Relaxed structures: Ru4Ge3Si

In Ru4Ge3Si, one Si atom in 4 was replaced by Al, Ga or Bi. All runs used one cell of 32 atoms, in which the atoms and the lattice relaxed.

Al substituting for Si in Ru4Ge3Si (R3), 1 in 4, relaxed in r2SCAN (VASP):
{"group": "R3", "cell": {"a": 13.679, "c": 8.316}, "sites": [["Al", "3a", 0, 0, 0.0902], ["Ge", "9b", 0.0248, 0.638, 0.638], ["Ge", "9b", 0.025, 0.1382, 0.6368], ["Ge", "9b", 0.0282, 0.2172, 0.9724], ["Ge", "9b", 0.1929, 0.0527, 0.3032], ["Ru", "3a", 0, 0, 0.3882], ["Ru", "9b", 0.0003, 0.5002, 0.3728], ["Ru", "9b", 0.042, 0.3351, 0.2096], ["Ru", "9b", 0.0442, 0.8366, 0.2105], ["Ru", "9b", 0.129, 0.1251, 0.8706], ["Ru", "9b", 0.1633, 0.7089, 0.2088], ["Si", "9b", 0.1657, 0.3336, 0.418]]}

Al substituting for Si in Ru4Ge3Si (R3), 1 in 4, relaxed in PBEsol (VASP):
{"group": "R3", "cell": {"a": 13.612, "c": 8.278}, "sites": [["Al", "3a", 0, 0, 0.0907], ["Ge", "9b", 0.0243, 0.1378, 0.6366], ["Ge", "9b", 0.0244, 0.6379, 0.6378], ["Ge", "9b", 0.0288, 0.2175, 0.9716], ["Ge", "9b", 0.1924, 0.4731, 0.9698], ["Ru", "3a", 0, 0, 0.3891], ["Ru", "9b", 0.0003, 0.5, 0.375], ["Ru", "9b", 0.0428, 0.3364, 0.2087], ["Ru", "9b", 0.0447, 0.8375, 0.21], ["Ru", "9b", 0.1297, 0.1245, 0.8699], ["Ru", "9b", 0.162, 0.708, 0.2081], ["Si", "9b", 0.1658, 0.3336, 0.4192]]}

Ga substituting for Si in Ru4Ge3Si (R3), 1 in 4, relaxed in r2SCAN (VASP):
{"group": "R3", "cell": {"a": 13.685, "c": 8.325}, "sites": [["Ga", "3a", 0, 0, 0.0895], ["Ge", "9b", 0.0248, 0.138, 0.6365], ["Ge", "9b", 0.0253, 0.6382, 0.6383], ["Ge", "9b", 0.0287, 0.2185, 0.9712], ["Ge", "9b", 0.1928, 0.4733, 0.971], ["Ru", "3a", 0, 0, 0.3882], ["Ru", "9b", 0, 0.4997, 0.3725], ["Ru", "9b", 0.0427, 0.3351, 0.2094], ["Ru", "9b", 0.0438, 0.8356, 0.2113], ["Ru", "9b", 0.129, 0.1255, 0.8698], ["Ru", "9b", 0.1628, 0.7085, 0.2093], ["Si", "9b", 0.1662, 0.3337, 0.4182]]}

Ga substituting for Si in Ru4Ge3Si (R3), 1 in 4, relaxed in PBEsol (VASP):
{"group": "R3", "cell": {"a": 13.615, "c": 8.284}, "sites": [["Ga", "3a", 0, 0, 0.0902], ["Ge", "9b", 0.0241, 0.1377, 0.6363], ["Ge", "9b", 0.0248, 0.638, 0.6379], ["Ge", "9b", 0.0291, 0.2185, 0.9707], ["Ge", "9b", 0.1922, 0.4727, 0.9707], ["Ru", "3a", 0, 0, 0.3893], ["Ru", "9b", 0.0001, 0.4996, 0.3749], ["Ru", "9b", 0.0434, 0.3364, 0.2087], ["Ru", "9b", 0.0444, 0.8367, 0.2106], ["Ru", "9b", 0.1296, 0.1248, 0.8692], ["Ru", "9b", 0.1615, 0.7076, 0.2086], ["Si", "9b", 0.1662, 0.3337, 0.4194]]}

Bi substituting for Si in Ru4Ge3Si (R3), 1 in 4, relaxed in r2SCAN (VASP):
{"group": "R3", "cell": {"a": 13.79, "c": 8.429}, "sites": [["Bi", "3a", 0, 0, 0.087], ["Ge", "9b", 0.024, 0.1393, 0.6355], ["Ge", "9b", 0.0252, 0.7185, 0.9779], ["Ge", "9b", 0.0321, 0.2277, 0.9604], ["Ge", "9b", 0.1909, 0.4694, 0.9803], ["Ru", "3a", 0, 0, 0.3996], ["Ru", "9b", 0.0002, 0.8666, 0.8638], ["Ru", "9b", 0.041, 0.8317, 0.2162], ["Ru", "9b", 0.0477, 0.334, 0.2072], ["Ru", "9b", 0.1603, 0.7063, 0.2117], ["Ru", "9b", 0.1635, 0.3351, 0.7008], ["Si", "9b", 0.1654, 0.8314, 0.4173]]}

Bi substituting for Si in Ru4Ge3Si (R3), 1 in 4, relaxed in PBEsol (VASP):
{"group": "R3", "cell": {"a": 13.711, "c": 8.383}, "sites": [["Bi", "3a", 0, 0, 0.0874], ["Ge", "9b", 0.0234, 0.139, 0.6356], ["Ge", "9b", 0.0257, 0.6407, 0.6439], ["Ge", "9b", 0.0323, 0.2269, 0.9608], ["Ge", "9b", 0.1904, 0.4691, 0.9792], ["Ru", "3a", 0, 0, 0.4005], ["Ru", "9b", 0.0423, 0.8336, 0.2147], ["Ru", "9b", 0.0482, 0.3356, 0.2067], ["Ru", "9b", 0.1343, 0.1325, 0.8629], ["Ru", "9b", 0.159, 0.7054, 0.2106], ["Ru", "9b", 0.1638, 0.3353, 0.704], ["Si", "9b", 0.1656, 0.8318, 0.4188]]}
